Relaxed structures: ScAl2

One point defect at a time was put into ScAl2: Al vacancy; Sc vacancy; C interstitial. The perfect cell has 24 atoms. Its lattice was held, and the atoms relaxed.

A neutral Al vacancy in ScAl2 (Fd-3m), 24-atom cell, relaxed in r2SCAN (VASP):
{"group": "R-3m", "cell": {"a": 10.686, "c": 13.088}, "sites": [["Al", "9e", 0, 0.5, 0], ["Al", "18g", 0, 0.2488, 0.5], ["Al", "18h", 0.0824, 0.1647, 0.1595], ["Sc", "6c", 0, 0, 0.3754], ["Sc", "18h", 0.0066, 0.5033, 0.3765]]}

A neutral Sc vacancy in ScAl2 (Fd-3m), 24-atom cell, relaxed in r2SCAN (VASP):
{"group": "P-43m", "cell": {"a": 7.556}, "sites": [["Al", "4e", 0.3761, 0.3761, 0.3761], ["Al", "12i", 0.1284, 0.1284, 0.3814], ["Sc", "3c", 0, 0.5, 0.5], ["Sc", "4e", 0.2409, 0.2409, 0.7591]]}

A neutral Sc vacancy in ScAl2 (Fd-3m), 24-atom cell, relaxed in PBEsol (Quantum ESPRESSO):
{"group": "P-43m", "cell": {"a": 7.518}, "sites": [["Al", "4e", 0.3761, 0.3761, 0.3761], ["Al", "12i", 0.1283, 0.1283, 0.3812], ["Sc", "3c", 0, 0.5, 0.5], ["Sc", "4e", 0.2408, 0.2408, 0.7592]]}

A neutral C interstitial in ScAl2 (Fd-3m), 24-atom cell, relaxed in r2SCAN (VASP):
25
Lattice="0 -7.5561 0 -7.5561 0 0 0 0 -7.5561" pbc="T T T"
Al -6.621 -2.803 -6.693
Al -4.736 -0.941 -6.66
Al -2.832 -6.637 -6.637
Al -0.957 -4.74 -6.633
Sc -1.877 -1.868 -5.732
Sc -5.691 -5.483 -5.483
Al -4.538 -2.741 -4.859
Al -2.842 -4.773 -4.773
Al -6.621 -0.908 -4.797
Al -0.957 -6.633 -4.74
C -5.794 -3.801 -3.801
Sc -0.273 -3.8 -3.8
Sc -3.774 -0.022 -3.8
Al -0.957 -0.966 -2.86
Al -6.621 -6.693 -2.803
Al -2.842 -2.827 -2.827
Al -4.538 -4.859 -2.741
Sc -5.691 -2.118 -2.118
Sc -1.877 -5.732 -1.868
Al -0.957 -2.86 -0.966
Al -2.832 -0.963 -0.963
Al -4.736 -6.66 -0.941
Al -6.621 -4.797 -0.908
Sc -3.774 -3.8 -0.022
Sc -7.537 -0.022 -0.022

A neutral C interstitial in ScAl2 (Fd-3m), 24-atom cell, relaxed in PBEsol (Quantum ESPRESSO):
{"group": "Cmm2", "cell": {"a": 10.632, "b": 10.632, "c": 7.518}, "sites": [["Al", "4d", 0.1213, 0.5, 0.6273], ["Al", "4d", 0.1409, 0, 0.599], ["Al", "4e", 0, 0.1289, 0.3766], ["Al", "4e", 0, 0.3756, 0.3747], ["Al", "8f", 0.1252, 0.2497, 0.1265], ["Al", "8f", 0.2435, 0.3747, 0.8762], ["C", "2a", 0, 0, 0.7678], ["Sc", "2a", 0, 0, 0.0376], ["Sc", "2b", 0, 0.5, 0.9974], ["Sc", "4c", 0.25, 0.25, 0.4996], ["Sc", "4d", 0.244, 0.5, 0.2481], ["Sc", "4e", 0, 0.2213, 0.7533]]}
